Crystal record: HfZr2NbTe8 (P2/m)

HfZr2NbTe8 was built from HfZr2VTe8 (P2/m; itself made from ZrTe2 by substitution) by replacing V by Nb.

How was it computed?
The geometry is from r2SCAN+D3(BJ) (our DFT code, 500 eV cutoff) under symmetry constraints. Values from the hybrid HSE06+D3(BJ) (our DFT code) and rVV10 (our DFT code) follow a separate relaxation.

Computing times, on virtual CPUs of a shared AMD EPYC server
Method | k-points | One run
r2SCAN+D3(BJ) (our DFT code) | 5×8×3 | 78 s on 2 CPUs
rVV10 (our DFT code) | 5×8×3 | 1.8 min on 1 CPU
TM (VASP) | 5×8×3 | not given
HSE06+D3(BJ) (our DFT code) | 5×8×3 | 90 s on 8 CPUs
One run is the wall time to compute the 12-atom cell from scratch, at fixed geometry with those k-points, plus any analysis of its bands, orbitals and charges, which differs between methods.

HSE06+D3(BJ) (our DFT code): In tests on layered crystals, this functional made a layer's own lattice about 1% too small, and put the layers about 3% too close. HSE06+D3(BJ) tends to make a metal's bands too wide and its moments too large, so a GGA is often nearer to measurement. The density of states is a broadened average over interpolated bands, and can be 20% or more from the value at the Fermi level itself.

Where are the atoms?
The crystal is monoclinic (P2/m). Its primitive cell in POSCAR format:
HfZr2NbTe8
1.0
6.748 0 0.0009
0 3.8941 0
0.0014 0 13.5134
Nb Zr Te Hf
1 2 8 1
Direct
0 0 0.5
0 0 0
0.5 0.5 0
0.8382 0.5 0.3707
0.1669 0.5 0.1338
0.8331 0.5 0.8662
0.1618 0.5 0.6293
0.3289 0 0.3695
0.6671 0 0.134
0.3329 0 0.866
0.6711 0 0.6305
0.5 0.5 0.5

What is known of its stability?
At 0 K, rVV10 finds no imaginary vibration at the zone centre.

What does the calculation predict?
Property | Method and value
Formation energy (eV/atom) | r2SCAN+D3(BJ) gives −0.879, HSE06+D3(BJ) gives −0.877, rVV10 gives −0.682
Volume per atom (Å³) | r2SCAN+D3(BJ) gives 29.59, HSE06+D3(BJ) gives 26.54, rVV10 gives 30.32
Bulk modulus (GPa) | r2SCAN+D3(BJ) gives 28, rVV10 gives 31
Density of states within 0.4 eV of E_F (states/eV per atom) | r2SCAN+D3(BJ) gives 0.42, HSE06+D3(BJ) gives 0.35, rVV10 gives 0.49
Shear modulus (GPa) | r2SCAN+D3(BJ) gives 22, rVV10 gives 21
Highest phonon at Γ (cm⁻¹) | rVV10 gives 216

It has no band gap in r2SCAN+D3(BJ), and the states at the Fermi level are mainly Nb d, Te p and Zr d. It has none in HSE06+D3(BJ) either.